TaV4Mo (Cmmm)

TaV4Mo was built from V5Mo (Cmmm) by replacing 20% of the V by Ti in an ordered pattern, then replacing Ti by Ta.

How was it computed?
Our DFT code relaxed the cell in r2SCAN, with our DFT code's soft PAW datasets, plane waves to 500 eV, Gaussian smearing of 0.1 eV. A copy was also relaxed with the hybrid HSE06 (our DFT code) and PBEsol (our DFT code).

Computing times, on virtual CPUs of a shared AMD EPYC server
Method | k-points | One run
r2SCAN (our DFT code) | 10×10×13 | 83 s on 1 CPU
PBEsol (our DFT code) | 10×10×13 | 46 s on 1 CPU
TM (VASP) | 10×10×13 | not given
r2SCAN+rVV10 (our DFT code) | 10×10×13 | 50 s on 1 CPU
HSE06 (our DFT code) | 8×8×11 | 32 s on 8 CPUs
HISS (our DFT code) | 8×8×11 | 40 s on 8 CPUs
One run is the wall time to compute the 6-atom cell from scratch, at fixed geometry with those k-points, plus any analysis of its bands, orbitals and charges, which differs between methods.

HSE06 tends to make a metal's bands too wide and its moments too large, so a GGA is often nearer to measurement. The density of states is a broadened average over interpolated bands, and can be 20% or more from the value at the Fermi level itself.

Where are the atoms?
The crystal is orthorhombic (Cmmm). Its primitive cell in extended XYZ format, in Å:
6
Lattice="2.1929 -6.4437 0 2.1929 6.4437 0 0 0 3.0819" pbc="T T T"
Ta 0 0 0
V 2.193 -2.166 0
V 2.193 2.166 0
V 2.193 -4.135 1.541
V 2.193 4.135 1.541
Mo 2.193 0 1.541

What does the calculation predict?
Property | Method and value
Formation energy (eV/atom) | r2SCAN gives −0.035, HSE06 gives −0.049, PBEsol gives −0.029
Volume per atom (Å³) | r2SCAN gives 14.52, HSE06 gives 14.34, PBEsol gives 14.20
Bulk modulus (GPa) | r2SCAN gives 205, PBEsol gives 210
Density of states at E_F (states/eV per atom) | r2SCAN gives 1.20, HSE06 gives 0.87, PBEsol gives 1.26
Shear modulus (GPa) | r2SCAN gives 58, PBEsol gives 63
Debye temperature from elasticity (K) | r2SCAN gives 345, PBEsol gives 359

It has no band gap in r2SCAN, and the states at the Fermi level are mainly V d. It has none in HSE06 or HISS either.

What is known of its stability?
At 0 K, PBEsol finds no imaginary vibration at the zone centre, though HSE06 finds it unstable against strain.